Relaxed structures: NiB

In NiB, every Ni atom was replaced by Pd or Pt. Each began in the structure of NiB, and the atoms and the lattice relaxed within its symmetry.

PdB (Cmcm), unstable to distortion according to a learned potential, relaxed in r2SCAN:
{"group": "Cmcm", "cell": {"a": 3.479, "b": 7.666, "c": 3.131}, "sites": [["B", "4c", 0, 0.4521, 0.25], ["Pd", "4c", 0, 0.1536, 0.25]]}

PdB (Cmcm), unstable to distortion according to a learned potential, relaxed in PBEsol:
{"group": "Cmcm", "cell": {"a": 3.366, "b": 7.734, "c": 3.115}, "sites": [["B", "4c", 0, 0.4449, 0.25], ["Pd", "4c", 0, 0.151, 0.25]]}

PtB (Cmcm), unstable to distortion according to a learned potential, relaxed in r2SCAN:
{"group": "Cmcm", "cell": {"a": 3.528, "b": 7.533, "c": 3.255}, "sites": [["B", "4c", 0, 0.4496, 0.25], ["Pt", "4c", 0, 0.1584, 0.25]]}

PtB (Cmcm), unstable to distortion according to a learned potential, relaxed in PBEsol:
{"group": "Cmcm", "cell": {"a": 3.47, "b": 7.532, "c": 3.253}, "sites": [["B", "4c", 0, 0.4476, 0.25], ["Pt", "4c", 0, 0.157, 0.25]]}

PtB (Cmcm), held on the lattice of NiB, relaxed in r2SCAN:
{"group": "Cmcm", "cell": {"a": 2.92, "b": 7.307, "c": 2.962}, "sites": [["B", "4c", 0, 0.4386, 0.75], ["Pt", "4c", 0, 0.1506, 0.75]]}

PtB (Cmcm), held on the lattice of NiB, relaxed in PBEsol:
{"group": "Cmcm", "cell": {"a": 2.892, "b": 7.306, "c": 2.968}, "sites": [["B", "4c", 0, 0.4381, 0.75], ["Pt", "4c", 0, 0.1505, 0.75]]}
